Relaxed structures: NaSmS2

In NaSmS2, every Sm atom was replaced by Ti, Gd, Er or Lu. Each began in the structure of NaSmS2, and the atoms and the lattice relaxed within its symmetry.

NaTiS2 (R-3m), relaxed in LDA (VASP):
{"group": "R-3m", "cell": {"a": 3.437, "c": 19.821}, "sites": [["Na", "3b", 0, 0, 0.5], ["S", "6c", 0, 0, 0.2618], ["Ti", "3a", 0, 0, 0]]}

NaGdS2 (R-3m), spin-polarized, relaxed in LDA (VASP):
{"group": "R-3m", "cell": {"a": 3.944, "c": 19.317}, "sites": [["Gd", "3a", 0, 0, 0], ["Na", "3b", 0, 0, 0.5], ["S", "6c", 0, 0, 0.2559]]}

NaErS2 (R-3m), spin-polarized, relaxed in LDA (VASP):
{"group": "R-3m", "cell": {"a": 3.869, "c": 19.247}, "sites": [["Er", "3a", 0, 0, 0], ["Na", "3b", 0, 0, 0.5], ["S", "6c", 0, 0, 0.2573]]}

NaLuS2 (R-3m), relaxed in LDA (VASP):
{"group": "R-3m", "cell": {"a": 3.81, "c": 19.377}, "sites": [["Lu", "3a", 0, 0, 0], ["Na", "3b", 0, 0, 0.5], ["S", "6c", 0, 0, 0.2579]]}

NaLuS2 (R-3m), held on the lattice of NaSmS2, relaxed in LDA (VASP):
{"group": "R-3m", "cell": {"a": 3.996, "c": 19.126}, "sites": [["Lu", "3a", 0, 0, 0], ["Na", "3b", 0, 0, 0.5], ["S", "6c", 0, 0, 0.2603]]}
